Relaxed structures: La2O2S

One point defect at a time was put into La2O2S: S vacancy; La vacancy. The perfect cell has 30 atoms. Its lattice was held, and the atoms relaxed.

A neutral S vacancy in La2O2S (P-3m1), 30-atom cell, relaxed in PBE (GPAW):
{"group": "P-31m", "cell": {"a": 7.048, "c": 13.94}, "sites": [["La", "6k", 0, 0.333, 0.8595], ["La", "6k", 0, 0.3335, 0.3604], ["O", "6k", 0, 0.3318, 0.6846], ["O", "6k", 0, 0.3343, 0.1862], ["S", "1a", 0, 0, 0], ["S", "2c", "1/3", "2/3", 0], ["S", "2d", "1/3", "2/3", 0.5]]}
